Relaxed structures: SiGe

Biaxial strain was applied to SiGe in the (0001) plane. Positive strain is tensile. Indices refer to the conventional cell of the ordered crystal (P3m1). On the cubic axes of the simpler crystal in which Si and Ge aren't told apart, (0001) is of the type {111}. The atoms and the rest of the lattice relaxed, so that the only stress is the imposed one.

SiGe (P3m1), +1.2% biaxial strain in the (0001) plane, relaxed in PBEsol (GPAW):
{"group": "P3m1", "cell": {"a": 3.976, "c": 9.58}, "sites": [["Ge", "1a", 0, 0, 0.5016], ["Ge", "1b", "1/3", "2/3", 0.834], ["Ge", "1c", "2/3", "1/3", 0.4136], ["Si", "1a", 0, 0, 0.7522], ["Si", "1b", "1/3", "2/3", 0.0863], ["Si", "1c", "2/3", "1/3", 0.1622]]}

SiGe (P3m1), +2.4% biaxial strain in the (0001) plane, relaxed in PBEsol (GPAW):
{"group": "P3m1", "cell": {"a": 4.024, "c": 9.536}, "sites": [["Ge", "1a", 0, 0, 0.5008], ["Ge", "1b", "1/3", "2/3", 0.8333], ["Ge", "1c", "2/3", "1/3", 0.4145], ["Si", "1a", 0, 0, 0.7528], ["Si", "1b", "1/3", "2/3", 0.087], ["Si", "1c", "2/3", "1/3", 0.1616]]}

SiGe (P3m1), +3.6% biaxial strain in the (0001) plane, relaxed in PBEsol (GPAW):
{"group": "P3m1", "cell": {"a": 4.071, "c": 9.485}, "sites": [["Ge", "1a", 0, 0, 0.4999], ["Ge", "1b", "1/3", "2/3", 0.8325], ["Ge", "1c", "2/3", "1/3", 0.4154], ["Si", "1a", 0, 0, 0.7536], ["Si", "1b", "1/3", "2/3", 0.0877], ["Si", "1c", "2/3", "1/3", 0.1609]]}

SiGe (P3m1), +3.6% biaxial strain in the (0001) plane, other dimensions held, relaxed in PBEsol (GPAW):
{"group": "P3m1", "cell": {"a": 4.071, "c": 9.627}, "sites": [["Ge", "1a", 0, 0, 0.5008], ["Ge", "1b", "1/3", "2/3", 0.8333], ["Ge", "1c", "2/3", "1/3", 0.4146], ["Si", "1a", 0, 0, 0.7527], ["Si", "1b", "1/3", "2/3", 0.0868], ["Si", "1c", "2/3", "1/3", 0.1618]]}
